Crystal record: Pb3Si5 (Cm)

This crystal was modelled from Sn3Si5 (Cm; itself made from Si by substitution) by replacing Sn by Pb.

Method
The geometry is from PBEsol (420 eV cutoff) under symmetry constraints. Values from the machine-learned potential PET-MAD-S 1.6 follow a separate relaxation.

Computing times, on virtual CPUs of a shared Intel Xeon (Granite Rapids) server
Method | k-points | One run
PBEsol | 9×5×5 | 3.6 min on 1 CPU
r2SCAN+rVV10 | 9×5×5 | 3 min on 1 CPU
PET-MAD-S 1.6 | n/a | under 1 s on 1 CPU
One run is the wall time to compute the 8-atom cell from scratch, at fixed geometry with those k-points, plus any analysis of its bands, orbitals and charges, which differs between methods.

An atom moved by 1.3 Å as the cell relaxed, so its bonds may not be those that it was built with. The cell's proportions changed by 32% as it relaxed. The density of states is a broadened average over interpolated bands, and can be 20% or more from the value at the Fermi level itself.

Structure
The crystal is monoclinic (Cm). Its primitive cell in fractional coordinates:
a, b, c = 3.815, 6.426, 8.253 Å; α, β, γ = 93.87°, 103.36°, 90°
Si 0.7753 0.1159 0.5505
Si 0.1063 0.7225 0.2126
Si 0.6457 0.9118 0.2914
Si 0.5459 0.1721 0.0917
Si 0.0887 0.3572 0.1774
Pb 0.2645 0.4438 0.5289
Pb 0.9348 0.5654 0.8696
Pb 0.3889 0.9612 0.7778

Stability
At 0 K, PET-MAD-S 1.6 finds a vibration that is very soft or unstable. In PBEsol it is unstable against its elements.

Properties
Method | Formation energy (eV/atom) | Volume per atom (Å³) | Bulk modulus (GPa) | Density of states at E_F (states/eV per atom)
PBEsol | 0.289 | 24.55 | n/a | 0.34
PET-MAD-S 1.6 | 0.320 | 25.86 | 49 | n/a

It has no band gap in PBEsol, and the states at the Fermi level are mainly Si p and Pb p.